Relaxed structures: Al7P4Sb3

In Al7P4Sb3, one Sb atom in 12 was replaced by S, Te or Bi. All runs used one cell of 56 atoms, in which the atoms and the lattice relaxed.

S substituting for Sb in Al7P4Sb3 (R3), 1 in 12, relaxed in r2SCAN:
56
Lattice="-10.7344 -0.017 0.006 5.3525 -9.2833 -0.006 -5.3697 3.0931 13.2455" pbc="T T T"
Al 1.624 -8.064 0.165
Al -2.466 -6.676 0.165
Al 0.767 -3.812 0.184
P -10.74 -0.06 2.381
P 1.497 -7.942 2.543
P -2.291 -6.621 2.541
Sb -6.128 -5.346 2.485
Sb -3.036 -2.623 2.524
Sb -6.933 -1.345 2.486
P 0.738 -3.989 2.586
Al -6.956 -7.731 3.163
Al -0.018 -6.191 3.243
Al -8.579 0.571 3.17
Al -0.587 -2.168 3.302
Al -3.738 -4.982 3.474
Al -7.83 -3.594 3.481
Al -4.565 -0.729 3.476
P -0.039 -6.143 5.628
Sb -6.873 -7.567 5.786
P -3.834 -4.79 5.845
S -0.746 -2.261 5.795
Sb -8.43 0.417 5.792
P -7.719 -3.555 5.855
P -4.543 -0.914 5.85
Al -8.594 -5.684 6.482
Al -1.558 -4.49 6.463
Al -5.415 -3.074 6.549
Al -5.927 0.945 6.488
Al -9.227 -1.922 6.725
Al -2.367 -0.54 6.743
Al -4.499 -6.897 6.789
P -5.392 -3.103 8.929
Sb -8.435 -5.754 9.104
Sb -1.574 -4.383 9.086
P -9.292 -1.8 9.104
P -2.252 -0.461 9.119
Sb -6.125 0.844 9.099
P -4.6 -7.106 9.155
Al -6.998 -1.541 9.738
Al -5.955 -5.258 9.786
Al -3.252 -2.507 9.804
Al -10.73 -0.012 9.87
Al -2.455 -6.66 10.074
Al -9.939 -3.865 10.12
Al -3.721 1.186 10.072
P -10.721 -0.01 12.263
Sb -6.137 -5.343 12.413
Sb -3.076 -2.607 12.436
Sb -6.96 -1.339 12.381
P -9.988 -4.038 12.499
P -14.594 1.305 12.466
P -7.641 2.682 12.466
Al -11.316 -2.163 13.105
Al -8.562 0.59 13.114
Al -12.317 1.552 13.105
Al -5.37 3.062 13.203

S substituting for Sb in Al7P4Sb3 (R3), 1 in 12, relaxed in PBEsol:
56
Lattice="-10.7055 -0.0133 0.0053 5.3412 -9.2587 -0.0047 -5.3554 3.0847 13.2089" pbc="T T T"
Al 1.623 -8.043 0.171
Al -2.46 -6.656 0.171
Al 0.759 -3.796 0.191
P -10.712 -0.061 2.367
P 1.494 -7.918 2.542
P -2.279 -6.599 2.538
Sb -6.111 -5.327 2.475
Sb -3.03 -2.614 2.515
Sb -6.915 -1.339 2.477
P 0.734 -3.979 2.584
Al -6.932 -7.712 3.149
Al -0.014 -6.174 3.229
Al -8.561 0.575 3.157
Al -0.586 -2.16 3.303
Al -3.726 -4.969 3.47
Al -7.81 -3.583 3.476
Al -4.555 -0.724 3.471
P -0.039 -6.124 5.606
Sb -6.836 -7.542 5.768
P -3.821 -4.766 5.833
P -7.698 -3.546 5.844
S -0.746 -2.251 5.781
P -4.526 -0.91 5.839
Sb -8.403 0.414 5.774
Al -1.547 -4.471 6.447
Al -8.57 -5.673 6.461
Al -5.404 -3.06 6.521
Al -5.904 0.947 6.468
Al -9.208 -1.92 6.708
Al -2.349 -0.546 6.721
Al -4.47 -6.87 6.776
P -5.377 -3.093 8.894
P -4.586 -7.088 9.134
Sb -8.412 -5.737 9.079
Sb -1.569 -4.368 9.066
P -9.273 -1.795 9.081
P -2.24 -0.462 9.094
Sb -6.11 0.842 9.074
Al -6.983 -1.543 9.701
Al -5.934 -5.239 9.756
Al -3.25 -2.495 9.781
Al -10.699 -0.009 9.837
Al -3.707 1.177 10.046
Al -2.448 -6.642 10.051
Al -9.91 -3.853 10.103
P -10.688 -0.006 12.222
Sb -6.942 -1.336 12.339
Sb -6.119 -5.326 12.378
Sb -3.07 -2.596 12.407
P -14.555 1.305 12.431
P -7.617 2.68 12.432
P -9.961 -4.03 12.475
Al -11.281 -2.15 13.065
Al -8.539 0.593 13.074
Al -12.283 1.544 13.065
Al -5.355 3.049 13.163

Te substituting for Sb in Al7P4Sb3 (R3), 1 in 12, relaxed in r2SCAN:
56
Lattice="-10.7919 0.0109 0.0033 5.4054 -9.3279 0.0025 -5.4032 3.1071 13.298" pbc="T T T"
Al 1.653 -8.106 0.168
Al -2.458 -6.695 0.168
Al 0.812 -3.847 0.163
P -10.789 0.01 2.339
Sb -6.147 -5.349 2.494
Sb -3.079 -2.64 2.502
Sb -6.963 -1.328 2.491
P 1.525 -7.98 2.553
P -2.286 -6.642 2.552
P 0.782 -4.027 2.559
Al -0.58 -2.175 3.095
Al -6.981 -7.74 3.177
Al -8.621 0.586 3.173
Al 0 -6.224 3.253
Al -3.746 -5.008 3.492
Al -7.851 -3.583 3.492
Al -4.584 -0.727 3.488
P 0.01 -6.21 5.649
Sb -6.933 -7.534 5.81
Te -0.761 -2.245 5.819
Sb -8.469 0.482 5.808
P -3.871 -4.855 5.874
P -7.695 -3.541 5.877
P -4.624 -0.912 5.872
Al -8.624 -5.642 6.519
Al -1.605 -4.712 6.549
Al -5.974 0.951 6.514
Al -5.404 -3.103 6.589
Al -4.555 -6.943 6.832
Al -9.072 -1.87 6.839
Al -2.528 -0.401 6.849
P -5.401 -3.106 8.977
Sb -8.457 -5.747 9.147
Sb -6.159 0.866 9.142
P -4.613 -7.123 9.207
Sb -1.566 -4.425 9.157
P -9.291 -1.764 9.197
P -2.29 -0.434 9.206
Al -5.969 -5.266 9.837
Al -3.248 -2.525 9.838
Al -6.992 -1.529 9.822
Al -10.791 0.015 9.913
Al -2.46 -6.696 10.143
Al -3.757 1.216 10.142
Al -9.965 -3.851 10.152
P -10.791 0.006 12.306
Sb -6.152 -5.353 12.469
P -10.017 -4.02 12.534
Sb -3.069 -2.638 12.472
Sb -6.976 -1.331 12.459
P -14.673 1.348 12.528
P -7.692 2.688 12.524
Al 0.003 -6.228 13.23
Al -11.367 -2.156 13.157
Al -8.626 0.589 13.153
Al -12.384 1.582 13.154

Te substituting for Sb in Al7P4Sb3 (R3), 1 in 12, relaxed in PBEsol:
56
Lattice="-10.7569 0.0048 0.0032 5.3826 -9.3023 0.0005 -5.3838 3.0994 13.2631" pbc="T T T"
Al 1.644 -8.087 0.171
Al -2.456 -6.679 0.171
Al 0.807 -3.834 0.169
P -10.754 0.004 2.325
P 1.513 -7.957 2.548
P -2.279 -6.626 2.547
Sb -6.131 -5.338 2.483
Sb -3.075 -2.637 2.493
Sb -6.939 -1.329 2.483
P 0.778 -4.021 2.556
Al -0.579 -2.168 3.086
Al -6.963 -7.728 3.162
Al -0.004 -6.208 3.236
Al -8.596 0.582 3.16
Al -3.736 -5 3.486
Al -7.828 -3.577 3.487
Al -4.568 -0.724 3.484
P 0.005 -6.194 5.623
Sb -6.906 -7.517 5.789
Te -0.761 -2.238 5.802
Sb -8.44 0.476 5.79
P -3.864 -4.84 5.86
P -7.671 -3.54 5.864
P -4.607 -0.915 5.86
Al -8.603 -5.635 6.498
Al -1.602 -4.701 6.531
Al -5.948 0.951 6.494
Al -5.391 -3.094 6.564
Al -4.538 -6.921 6.819
Al -9.045 -1.869 6.823
Al -2.516 -0.398 6.835
P -5.388 -3.1 8.943
Sb -8.433 -5.741 9.12
Sb -1.563 -4.411 9.135
Sb -6.139 0.862 9.116
P -4.602 -7.109 9.185
P -9.267 -1.764 9.176
P -2.278 -0.434 9.187
Al -5.949 -5.252 9.806
Al -3.248 -2.515 9.81
Al -6.973 -1.531 9.79
Al -10.755 0.012 9.88
Al -2.456 -6.679 10.12
Al -9.933 -3.846 10.131
Al -3.742 1.208 10.12
P -10.754 0.003 12.265
Sb -6.136 -5.34 12.433
Sb -3.062 -2.631 12.438
Sb -6.953 -1.329 12.423
P -9.988 -4.017 12.505
P -14.627 1.34 12.499
P -7.663 2.681 12.495
Al -11.328 -2.151 13.116
Al -8.601 0.588 13.115
Al -12.341 1.57 13.116
Al 0 -6.211 13.189

Bi substituting for Sb in Al7P4Sb3 (R3), 1 in 12, relaxed in r2SCAN:
56
Lattice="-10.801 0 0.0015 5.4005 -9.34 0.0032 -5.4024 3.1077 13.3366" pbc="T T T"
Al 1.647 -8.122 0.17
Al -2.465 -6.705 0.169
Al 0.824 -3.859 0.164
P -10.799 0.01 2.321
Sb -6.158 -5.366 2.5
Sb -3.073 -2.647 2.494
Sb -6.972 -1.332 2.499
P 1.518 -7.998 2.559
P -2.293 -6.657 2.56
P 0.785 -4.036 2.551
Al -0.572 -2.166 3.144
Al -6.994 -7.761 3.196
Al -8.635 0.583 3.192
Al -0.001 -6.23 3.268
Al -3.753 -5.011 3.504
Al -7.864 -3.591 3.504
Al -4.582 -0.743 3.503
P 0.006 -6.238 5.666
Sb -6.984 -7.555 5.835
Bi -0.762 -2.249 5.832
Sb -8.47 0.475 5.832
P -3.889 -4.9 5.895
P -7.682 -3.543 5.895
P -4.638 -0.922 5.893
Al -8.637 -5.635 6.531
Al -1.604 -4.693 6.539
Al -5.981 0.944 6.526
Al -5.395 -3.124 6.606
Al -4.595 -6.978 6.842
Al -9.114 -1.887 6.855
Al -2.503 -0.449 6.857
P -5.4 -3.117 9.003
P -4.626 -7.147 9.231
Sb -8.47 -5.76 9.169
Sb -1.574 -4.454 9.173
P -9.275 -1.769 9.239
P -2.302 -0.425 9.239
Sb -6.16 0.86 9.167
Al -5.978 -5.283 9.865
Al -3.235 -2.534 9.86
Al -6.986 -1.536 9.871
Al -10.805 -0.003 9.938
Al -2.469 -6.711 10.178
Al -9.982 -3.857 10.17
Al -3.759 1.222 10.178
P -10.806 -0.005 12.333
Sb -6.16 -5.369 12.503
Sb -3.067 -2.653 12.498
Sb -6.971 -1.336 12.508
P -10.024 -4.031 12.558
P -14.686 1.342 12.567
P -7.697 2.677 12.563
Al -11.379 -2.171 13.197
Al -8.642 0.577 13.195
Al -12.394 1.575 13.196
Al -0.002 -6.226 13.267

Bi substituting for Sb in Al7P4Sb3 (R3), 1 in 12, relaxed in PBEsol:
56
Lattice="-10.7614 0.0047 -0.0013 5.3848 -9.3234 0.0035 -5.3804 3.1054 13.2979" pbc="T T T"
Al 1.643 -8.106 0.171
Al -2.452 -6.688 0.17
Al 0.826 -3.854 0.166
P -10.759 0.015 2.304
Sb -6.133 -5.35 2.491
P 0.785 -4.028 2.547
Sb -3.062 -2.642 2.488
Sb -6.943 -1.326 2.489
P 1.516 -7.983 2.554
P -2.283 -6.642 2.554
Al -0.567 -2.157 3.133
Al -6.96 -7.743 3.184
Al 0.003 -6.217 3.25
Al -8.605 0.582 3.181
Al -3.737 -4.999 3.496
Al -7.831 -3.577 3.496
Al -4.561 -0.74 3.495
P 0.012 -6.226 5.64
Sb -6.955 -7.537 5.815
Bi -0.76 -2.24 5.814
Sb -8.442 0.478 5.813
P -3.871 -4.889 5.88
P -7.651 -3.531 5.879
P -4.621 -0.918 5.878
Al -8.604 -5.62 6.51
Al -1.589 -4.685 6.518
Al -5.958 0.949 6.504
Al -5.371 -3.116 6.579
Al -4.575 -6.964 6.823
Al -9.079 -1.878 6.835
Al -2.494 -0.443 6.841
P -5.377 -3.108 8.969
Sb -8.435 -5.745 9.14
Sb -1.562 -4.443 9.143
Sb -6.137 0.864 9.138
P -4.604 -7.128 9.207
P -9.238 -1.76 9.213
P -2.292 -0.422 9.217
Al -5.951 -5.265 9.834
Al -3.221 -2.53 9.83
Al -6.952 -1.529 9.842
Al -10.762 0.004 9.898
Al -9.939 -3.845 10.139
Al -2.453 -6.692 10.151
Al -3.745 1.222 10.152
P -10.763 0.001 12.288
Sb -6.133 -5.353 12.465
P -9.982 -4.015 12.522
Sb -3.053 -2.647 12.46
Sb -6.94 -1.328 12.471
P -14.63 1.347 12.532
P -7.668 2.676 12.53
Al 0.005 -6.21 13.221
Al -11.332 -2.157 13.156
Al -8.61 0.578 13.156
Al -12.341 1.578 13.156
